Relaxed structures: Y3AlC3

In Y3AlC3, one Al atom in 4 was replaced by Ga, Cd or Sn. All runs used one cell of 28 atoms, in which the atoms and the lattice relaxed.

Ga substituting for Al in Y3AlC3 (Pmma), 1 in 4, relaxed in r2SCAN:
{"group": "Fmm2", "cell": {"a": 7.166, "b": 14.107, "c": 19.868}, "sites": [["Al", "4a", 0, 0, 0.372], ["Al", "8c", 0, 0.2477, 0.378], ["C", "4a", 0, 0, 0.2712], ["C", "4a", 0, 0, 0.7703], ["C", "8c", 0, 0.2498, 0.4789], ["C", "16e", 0.2498, 0.1208, 0.0919], ["C", "16e", 0.25, 0.1291, 0.6579], ["Ga", "4a", 0, 0, 0.8736], ["Y", "4a", 0, 0, 0.1467], ["Y", "4a", 0, 0, 0.6464], ["Y", "8c", 0, 0.2498, 0.6035], ["Y", "16e", 0.2488, 0.1298, 0.9738], ["Y", "16e", 0.249, 0.1198, 0.7761]]}

Ga substituting for Al in Y3AlC3 (Pmma), 1 in 4, relaxed in PBEsol:
{"group": "Fmm2", "cell": {"a": 7.068, "b": 13.915, "c": 19.771}, "sites": [["Al", "4a", 0, 0, 0.8779], ["Al", "8c", 0, 0.2479, 0.8722], ["C", "4a", 0, 0, 0.48], ["C", "4a", 0, 0, 0.9793], ["C", "8c", 0, 0.2498, 0.7707], ["C", "16e", 0.2498, 0.1202, 0.1584], ["C", "16e", 0.25, 0.1296, 0.0918], ["Ga", "4a", 0, 0, 0.3764], ["Y", "4a", 0, 0, 0.1037], ["Y", "4a", 0, 0, 0.6039], ["Y", "8c", 0, 0.2498, 0.6461], ["Y", "16e", 0.2488, 0.1292, 0.2758], ["Y", "16e", 0.2492, 0.1204, 0.4743]]}

Ga substituting for Al in Y3AlC3 (Pmma), 1 in 4, relaxed in HSE06:
{"group": "Fmm2", "cell": {"a": 7.15, "b": 14.071, "c": 19.861}, "sites": [["Al", "4a", 0, 0, 0.3717], ["Al", "8c", 0, 0.248, 0.3783], ["C", "4a", 0, 0, 0.2708], ["C", "4a", 0, 0, 0.7699], ["C", "8c", 0, 0.2498, 0.4792], ["C", "16e", 0.2497, 0.1209, 0.0921], ["C", "16e", 0.25, 0.1289, 0.6577], ["Ga", "4a", 0, 0, 0.8732], ["Y", "4a", 0, 0, 0.147], ["Y", "4a", 0, 0, 0.6469], ["Y", "8c", 0, 0.2498, 0.6032], ["Y", "16e", 0.2491, 0.13, 0.9742], ["Y", "16e", 0.2492, 0.1197, 0.7757]]}

Cd substituting for Al in Y3AlC3 (Pmma), 1 in 4, relaxed in r2SCAN:
{"group": "Fmm2", "cell": {"a": 7.15, "b": 14.143, "c": 20.137}, "sites": [["Al", "4a", 0, 0, 0.121], ["Al", "8c", 0, 0.249, 0.1291], ["C", "4a", 0, 0, 0.0209], ["C", "4a", 0, 0, 0.5147], ["C", "8c", 0, 0.25, 0.7292], ["C", "16e", 0.249, 0.1212, 0.8424], ["C", "16e", 0.2493, 0.1296, 0.9075], ["Cd", "4a", 0, 0, 0.6289], ["Y", "4a", 0, 0, 0.3946], ["Y", "4a", 0, 0, 0.8968], ["Y", "8c", 0, 0.2499, 0.3537], ["Y", "16e", 0.2477, 0.1193, 0.5241], ["Y", "16e", 0.2495, 0.1304, 0.2259]]}

Cd substituting for Al in Y3AlC3 (Pmma), 1 in 4, relaxed in PBEsol:
{"group": "Fmm2", "cell": {"a": 7.055, "b": 13.942, "c": 20.037}, "sites": [["Al", "4a", 0, 0, 0.3712], ["Al", "8c", 0, 0.2489, 0.3789], ["C", "4a", 0, 0, 0.2706], ["C", "4a", 0, 0, 0.7646], ["C", "8c", 0, 0.25, 0.9796], ["C", "16e", 0.2491, 0.1207, 0.0921], ["C", "16e", 0.2494, 0.13, 0.1578], ["Cd", "4a", 0, 0, 0.8781], ["Y", "4a", 0, 0, 0.1465], ["Y", "4a", 0, 0, 0.6444], ["Y", "8c", 0, 0.2499, 0.6038], ["Y", "16e", 0.248, 0.12, 0.7737], ["Y", "16e", 0.2497, 0.1297, 0.4763]]}

Cd substituting for Al in Y3AlC3 (Pmma), 1 in 4, relaxed in HSE06:
{"group": "Fmm2", "cell": {"a": 7.134, "b": 14.114, "c": 20.131}, "sites": [["Al", "4a", 0, 0, 0.3707], ["Al", "8c", 0, 0.2491, 0.3794], ["C", "4a", 0, 0, 0.2705], ["C", "4a", 0, 0, 0.7644], ["C", "8c", 0, 0.25, 0.4795], ["C", "16e", 0.249, 0.1214, 0.0926], ["C", "16e", 0.2494, 0.1295, 0.1573], ["Cd", "4a", 0, 0, 0.8783], ["Y", "4a", 0, 0, 0.147], ["Y", "4a", 0, 0, 0.645], ["Y", "8c", 0, 0.2498, 0.6034], ["Y", "16e", 0.2479, 0.1191, 0.7736], ["Y", "16e", 0.2494, 0.1307, 0.4764]]}

Sn substituting for Al in Y3AlC3 (Pmma), 1 in 4, relaxed in r2SCAN:
{"group": "Fmm2", "cell": {"a": 7.162, "b": 14.176, "c": 20.0}, "sites": [["Al", "4a", 0, 0, 0.1218], ["Al", "8c", 0, 0.248, 0.1281], ["C", "4a", 0, 0, 0.0215], ["C", "4a", 0, 0, 0.5169], ["C", "8c", 0, 0.2497, 0.7287], ["C", "16e", 0.2497, 0.1291, 0.9077], ["C", "16e", 0.2499, 0.1212, 0.3421], ["Sn", "4a", 0, 0, 0.6284], ["Y", "4a", 0, 0, 0.3955], ["Y", "4a", 0, 0, 0.8953], ["Y", "8c", 0, 0.25, 0.8544], ["Y", "16e", 0.2477, 0.1314, 0.225], ["Y", "16e", 0.2496, 0.1201, 0.0248]]}

Sn substituting for Al in Y3AlC3 (Pmma), 1 in 4, relaxed in PBEsol:
{"group": "Fmm2", "cell": {"a": 7.073, "b": 13.971, "c": 19.893}, "sites": [["Al", "4a", 0, 0, 0.372], ["Al", "8c", 0, 0.2483, 0.378], ["C", "4a", 0, 0, 0.271], ["C", "4a", 0, 0, 0.7665], ["C", "8c", 0, 0.2495, 0.9793], ["C", "16e", 0.2497, 0.1297, 0.158], ["C", "16e", 0.2498, 0.1206, 0.5918], ["Sn", "4a", 0, 0, 0.878], ["Y", "4a", 0, 0, 0.1451], ["Y", "4a", 0, 0, 0.6453], ["Y", "8c", 0, 0.2499, 0.1046], ["Y", "16e", 0.2477, 0.1306, 0.4754], ["Y", "16e", 0.2494, 0.1208, 0.2745]]}

Sn substituting for Al in Y3AlC3 (Pmma), 1 in 4, relaxed in HSE06:
{"group": "Fmm2", "cell": {"a": 7.145, "b": 14.137, "c": 19.98}, "sites": [["Al", "4a", 0, 0, 0.8785], ["Al", "8c", 0, 0.2482, 0.8716], ["C", "4a", 0, 0, 0.4833], ["C", "4a", 0, 0, 0.9788], ["C", "8c", 0, 0.2497, 0.271], ["C", "16e", 0.2498, 0.129, 0.0925], ["C", "16e", 0.2499, 0.1214, 0.1578], ["Sn", "4a", 0, 0, 0.3721], ["Y", "4a", 0, 0, 0.1045], ["Y", "4a", 0, 0, 0.6039], ["Y", "8c", 0, 0.25, 0.646], ["Y", "16e", 0.2478, 0.1314, 0.7747], ["Y", "16e", 0.2495, 0.12, 0.9755]]}
